Relaxed structures: Cu2ZnGeS2Te2

In Cu2ZnGeS2Te2, one S atom in 8 was replaced by P, Se or Br. All runs used one cell of 32 atoms, in which the atoms and the lattice relaxed.

P substituting for S in Cu2ZnGeS2Te2 (C2), 1 in 8, relaxed in r2SCAN:
32
Lattice="-2.4837 5.6475 5.078 -2.4636 -5.6067 5.0426 12.6079 -0.0223 0.0777" pbc="T T T"
Cu 2.402 0.002 1.596
S 0.615 -1.393 1.915
P 6.984 1.352 1.945
Ge 11.364 -0.199 2.605
Ge 5.126 2.564 2.556
S 9.517 -1.436 3.214
S 3.195 1.426 3.189
Cu 1.462 -2.782 3.528
Cu 1.431 2.822 3.538
Cu 7.754 0.008 3.55
Te -0.423 -4.247 4.467
Te 5.847 -1.445 4.513
Te -0.484 1.389 4.463
Te 5.78 4.177 4.5
Zn 3.831 -5.419 5.102
Zn -2.437 -2.629 5.066
Zn 3.809 0.19 5.103
Zn 10.112 2.983 5.148
Te 8.149 -4.256 5.694
Te 1.821 -1.438 5.703
Te 8.102 1.358 5.74
Te 1.788 4.184 5.701
Cu -0.075 0.024 6.613
Cu 6.215 -2.842 6.685
Cu 6.212 2.837 6.655
S -1.84 -1.369 6.986
S 4.449 1.422 7.032
Ge -3.703 -0.153 7.607
Ge 2.581 2.628 7.628
S 0.711 1.434 8.223
S 7.03 -1.385 8.264
Cu 5.245 -0.008 8.64

P substituting for S in Cu2ZnGeS2Te2 (C2), 1 in 8, relaxed in PBEsol:
32
Lattice="-2.4743 5.6183 5.0645 -2.4525 -5.5686 5.02 12.4683 -0.0241 0.0348" pbc="T T T"
Cu 2.366 0.009 1.584
S 0.63 -1.391 1.899
P 6.924 1.327 1.907
Ge 5.067 2.539 2.526
Ge 11.228 -0.203 2.556
S 9.373 -1.444 3.164
S 3.124 1.415 3.164
Cu 1.437 -2.754 3.498
Cu 7.67 -0.002 3.523
Cu 1.405 2.819 3.513
Te -0.414 -4.209 4.454
Te 5.777 -1.428 4.485
Te -0.479 1.397 4.452
Te 5.708 4.16 4.467
Zn 3.764 -5.382 5.048
Zn -2.426 -2.609 5.047
Zn 3.751 0.196 5.062
Zn 9.983 2.972 5.091
Te 8.023 -4.22 5.622
Te 1.77 -1.42 5.656
Te 7.977 1.361 5.671
Te 1.729 4.172 5.658
Cu 6.14 -2.81 6.636
Cu -0.097 0.035 6.576
Cu 6.117 2.826 6.603
S -1.816 -1.362 6.946
S 4.404 1.407 6.977
Ge -3.687 -0.15 7.582
Ge 2.527 2.612 7.583
S 6.893 -1.377 8.203
S 0.644 1.423 8.178
Cu 5.156 0.006 8.575

Se substituting for S in Cu2ZnGeS2Te2 (C2), 1 in 8, relaxed in r2SCAN:
32
Lattice="-2.493 5.6781 5.0929 -2.4867 -5.671 5.0881 12.5881 -0.007 0.0285" pbc="T T T"
Cu 2.382 0.009 1.577
S 0.62 -1.412 1.929
Se 6.965 1.394 1.934
Ge 11.341 -0.212 2.573
Ge 4.999 2.647 2.573
S 9.507 -1.471 3.187
S 3.144 1.43 3.194
Cu 1.424 -2.818 3.544
Cu 1.387 2.851 3.55
Cu 7.777 -0.095 3.648
Te -0.445 -4.3 4.496
Te 5.799 -1.458 4.491
Te -0.499 1.378 4.476
Te 5.8 4.206 4.496
Zn 3.773 -5.547 5.023
Zn -2.464 -2.681 5.102
Zn 3.788 0.173 5.109
Zn 10.092 3.008 5.126
Te 8.104 -4.313 5.712
Te 1.772 -1.454 5.712
Te 8.09 1.364 5.734
Te 1.761 4.205 5.716
Cu 6.304 -2.751 6.638
Cu -0.124 0.013 6.631
Cu 6.18 2.827 6.649
S -1.874 -1.407 7.02
S 4.42 1.417 7.033
Ge 2.555 2.634 7.645
Ge -3.724 -0.179 7.652
S 0.673 1.431 8.238
S 7 -1.39 8.299
Cu 5.21 0.001 8.646

Se substituting for S in Cu2ZnGeS2Te2 (C2), 1 in 8, relaxed in PBEsol:
32
Lattice="-2.4883 5.643 5.0795 -2.4813 -5.6347 5.0737 12.4562 -0.0078 -0.0236" pbc="T T T"
Cu 2.346 0.02 1.563
S 0.635 -1.411 1.912
Se 6.914 1.377 1.886
Ge 11.21 -0.222 2.517
Ge 4.935 2.617 2.542
S 9.367 -1.48 3.138
S 3.066 1.411 3.175
Cu 1.4 -2.789 3.519
Cu 1.361 2.844 3.526
Cu 7.688 -0.084 3.592
Te -0.438 -4.264 4.486
Te 5.735 -1.436 4.45
Te -0.497 1.381 4.465
Te 5.736 4.187 4.461
Zn 3.709 -5.516 4.977
Zn -2.458 -2.668 5.089
Zn 3.726 0.171 5.071
Zn 9.965 2.988 5.062
Te 7.979 -4.279 5.644
Te 1.713 -1.437 5.671
Te 7.967 1.362 5.664
Te 1.7 4.188 5.676
Cu 6.211 -2.721 6.579
Cu -0.155 0.022 6.599
Cu 6.086 2.815 6.592
S -1.854 -1.408 6.987
S 4.376 1.395 6.976
Ge -3.716 -0.188 7.633
Ge 2.498 2.605 7.598
S 6.863 -1.39 8.239
S 0.6 1.413 8.2
Cu 5.122 0.008 8.583

Br substituting for S in Cu2ZnGeS2Te2 (C2), 1 in 8, spin-polarized, relaxed in r2SCAN:
32
Lattice="-2.5826 5.6703 5.0964 -2.5299 -5.6363 5.0847 12.8384 -0.0586 -0.0115" pbc="T T T"
Cu 2.348 0.033 1.626
Br 7.455 1.201 1.778
S 0.596 -1.401 1.924
Ge -1.268 -0.179 2.545
Ge 4.897 2.439 2.522
S 9.771 -1.565 3.133
S 2.924 1.45 3.302
Cu 1.47 -2.771 3.548
Cu 1.235 2.927 3.657
Cu 8.053 -0.287 3.755
Te 5.864 4.09 4.382
Te -0.388 -4.28 4.491
Te 5.861 -1.381 4.457
Te -0.626 1.412 4.519
Zn -2.415 -2.671 5.106
Zn 3.73 0.18 5.123
Zn 10.207 2.986 5.081
Te 8.4 -4.35 5.592
Te 1.719 -1.418 5.732
Te 8.205 1.351 5.697
Te 1.744 4.295 5.777
Cu 6.721 -2.68 6.462
Cu 6.235 2.794 6.58
Cu -0.181 0.064 6.662
S -1.948 -1.358 7.032
S 4.452 1.421 7.024
Ge -3.817 -0.135 7.65
Ge 2.583 2.648 7.637
S 7.13 -1.389 8.234
S 0.667 1.481 8.254
Cu 5.261 -0.07 8.575
Zn 1.313 0.003 9.964

Br substituting for S in Cu2ZnGeS2Te2 (C2), 1 in 8, spin-polarized, relaxed in PBEsol:
32
Lattice="-2.5751 5.6051 5.076 -2.5359 -5.5852 5.0728 12.7279 -0.0432 -0.065" pbc="T T T"
Cu 2.305 0.049 1.622
Br 7.419 1.223 1.718
S 0.605 -1.396 1.908
Ge -1.272 -0.185 2.542
Ge 4.863 2.326 2.477
S 9.64 -1.547 3.083
S 2.844 1.424 3.302
Cu 1.449 -2.73 3.52
Cu 1.204 2.912 3.64
Cu 7.961 -0.232 3.662
Te 5.807 4.034 4.323
Te 5.807 -1.332 4.407
Te -0.38 -4.224 4.488
Te -0.626 1.401 4.517
Zn 10.098 2.966 5.005
Zn -2.413 -2.648 5.092
Zn 3.672 0.17 5.093
Te 8.298 -4.299 5.512
Te 8.094 1.361 5.62
Te 1.677 -1.421 5.709
Te 1.687 4.277 5.737
Cu 6.642 -2.643 6.389
Cu 6.152 2.779 6.522
Cu -0.203 0.05 6.639
S -1.933 -1.361 7.003
S 4.422 1.394 6.969
Ge -3.819 -0.148 7.626
Ge 2.535 2.611 7.583
S 7.004 -1.381 8.162
S 0.603 1.454 8.21
Cu 5.171 -0.084 8.505
Zn 1.256 -0.016 9.898
